Relaxed structures: Zr2SnPtSe8

One point defect at a time was put into Zr2SnPtSe8: Se vacancy (site 1 of 8); Se vacancy (site 8 of 8); Pt-on-Zr antisite (site 1 of 2). The perfect cell has 36 atoms. Its lattice was held, and the atoms relaxed.

A neutral Se vacancy (site 1 of 8) in Zr2SnPtSe8 (P3m1), 36-atom cell, relaxed in r2SCAN+D3(BJ):
{"group": "P31m", "cell": {"a": 6.535, "c": 23.968}, "sites": [["Pt", "3c", 0, 0.6667, 0.7493], ["Se", "1a", 0, 0, 0.4433], ["Se", "1a", 0, 0, 0.6962], ["Se", "1a", 0, 0, 0.9242], ["Se", "2b", "1/3", "2/3", 0.1827], ["Se", "2b", "1/3", "2/3", 0.4428], ["Se", "2b", "1/3", "2/3", 0.6962], ["Se", "2b", "1/3", "2/3", 0.9248], ["Se", "3c", 0, 0.3019, 0.3155], ["Se", "3c", 0, 0.3318, 0.0576], ["Se", "3c", 0, 0.3332, 0.5745], ["Se", "3c", 0, 0.3334, 0.8024], ["Sn", "3c", 0, 0.6673, 0.9909], ["Zr", "3c", 0, 0.6154, 0.2541], ["Zr", "3c", 0, 0.6663, 0.5089]]}

A neutral Se vacancy (site 1 of 8) in Zr2SnPtSe8 (P3m1), 36-atom cell, relaxed in rVV10:
{"group": "P31m", "cell": {"a": 6.655, "c": 23.713}, "sites": [["Pt", "3c", 0, 0.6667, 0.7508], ["Se", "1a", 0, 0, 0.4424], ["Se", "1a", 0, 0, 0.6957], ["Se", "1a", 0, 0, 0.9205], ["Se", "2b", "1/3", "2/3", 0.1801], ["Se", "2b", "1/3", "2/3", 0.4416], ["Se", "2b", "1/3", "2/3", 0.6958], ["Se", "2b", "1/3", "2/3", 0.9211], ["Se", "3c", 0, 0.3004, 0.3155], ["Se", "3c", 0, 0.3308, 0.0595], ["Se", "3c", 0, 0.3332, 0.5763], ["Se", "3c", 0, 0.3334, 0.8059], ["Sn", "3c", 0, 0.6673, 0.9901], ["Zr", "3c", 0, 0.6133, 0.253], ["Zr", "3c", 0, 0.6661, 0.5092]]}

A neutral Se vacancy (site 8 of 8) in Zr2SnPtSe8 (P3m1), 36-atom cell, relaxed in r2SCAN+D3(BJ):
{"group": "P31m", "cell": {"a": 6.535, "c": 23.968}, "sites": [["Pt", "3c", 0, 0.3318, 0.7487], ["Se", "1a", 0, 0, 0.0542], ["Se", "1a", 0, 0, 0.3166], ["Se", "1a", 0, 0, 0.5778], ["Se", "2b", "1/3", "2/3", 0.0539], ["Se", "2b", "1/3", "2/3", 0.3166], ["Se", "2b", "1/3", "2/3", 0.5772], ["Se", "2b", "1/3", "2/3", 0.802], ["Se", "3c", 0, 0.6667, 0.1851], ["Se", "3c", 0, 0.667, 0.4458], ["Se", "3c", 0, 0.6681, 0.921], ["Se", "3c", 0, 0.6766, 0.6986], ["Sn", "3c", 0, 0.333, 0.9876], ["Zr", "3c", 0, 0.3333, 0.2508], ["Zr", "3c", 0, 0.334, 0.5112]]}

A neutral Se vacancy (site 8 of 8) in Zr2SnPtSe8 (P3m1), 36-atom cell, relaxed in rVV10:
{"group": "P31m", "cell": {"a": 6.655, "c": 23.713}, "sites": [["Pt", "3c", 0, 0.3308, 0.7501], ["Se", "1a", 0, 0, 0.0558], ["Se", "1a", 0, 0, 0.3174], ["Se", "1a", 0, 0, 0.5803], ["Se", "2b", "1/3", "2/3", 0.0555], ["Se", "2b", "1/3", "2/3", 0.3175], ["Se", "2b", "1/3", "2/3", 0.5792], ["Se", "2b", "1/3", "2/3", 0.8053], ["Se", "3c", 0, 0.6667, 0.1831], ["Se", "3c", 0, 0.6674, 0.445], ["Se", "3c", 0, 0.6688, 0.917], ["Se", "3c", 0, 0.6761, 0.6982], ["Sn", "3c", 0, 0.3335, 0.9866], ["Zr", "3c", 0, 0.3333, 0.2502], ["Zr", "3c", 0, 0.3347, 0.5116]]}

A neutral Pt-on-Zr antisite (site 1 of 2) in Zr2SnPtSe8 (P3m1), 36-atom cell, relaxed in r2SCAN+D3(BJ):
{"group": "P31m", "cell": {"a": 6.535, "c": 23.968}, "sites": [["Pt", "1a", 0, 0, 0.251], ["Pt", "1a", 0, 0, 0.7495], ["Pt", "2b", "1/3", "2/3", 0.7495], ["Se", "3c", 0, 0.3161, 0.1878], ["Se", "3c", 0, 0.3316, 0.9246], ["Se", "3c", 0, 0.3332, 0.6963], ["Se", "3c", 0, 0.334, 0.4428], ["Se", "3c", 0, 0.6642, 0.0575], ["Se", "3c", 0, 0.6664, 0.8026], ["Se", "3c", 0, 0.6671, 0.5742], ["Se", "3c", 0, 0.6839, 0.3141], ["Sn", "1a", 0, 0, 0.9919], ["Sn", "2b", "1/3", "2/3", 0.9907], ["Zr", "1a", 0, 0, 0.5084], ["Zr", "2b", "1/3", "2/3", 0.251], ["Zr", "2b", "1/3", "2/3", 0.5086]]}

A neutral Pt-on-Zr antisite (site 1 of 2) in Zr2SnPtSe8 (P3m1), 36-atom cell, relaxed in rVV10:
{"group": "P31m", "cell": {"a": 6.655, "c": 23.713}, "sites": [["Pt", "1a", 0, 0, 0.2503], ["Pt", "1a", 0, 0, 0.7509], ["Pt", "2b", "1/3", "2/3", 0.7507], ["Se", "3c", 0, 0.319, 0.1851], ["Se", "3c", 0, 0.3302, 0.9211], ["Se", "3c", 0, 0.333, 0.6957], ["Se", "3c", 0, 0.3339, 0.4416], ["Se", "3c", 0, 0.6623, 0.0596], ["Se", "3c", 0, 0.6661, 0.8058], ["Se", "3c", 0, 0.667, 0.5759], ["Se", "3c", 0, 0.6809, 0.3151], ["Sn", "1a", 0, 0, 0.992], ["Sn", "2b", "1/3", "2/3", 0.9897], ["Zr", "1a", 0, 0, 0.5086], ["Zr", "2b", "1/3", "2/3", 0.2501], ["Zr", "2b", "1/3", "2/3", 0.5086]]}
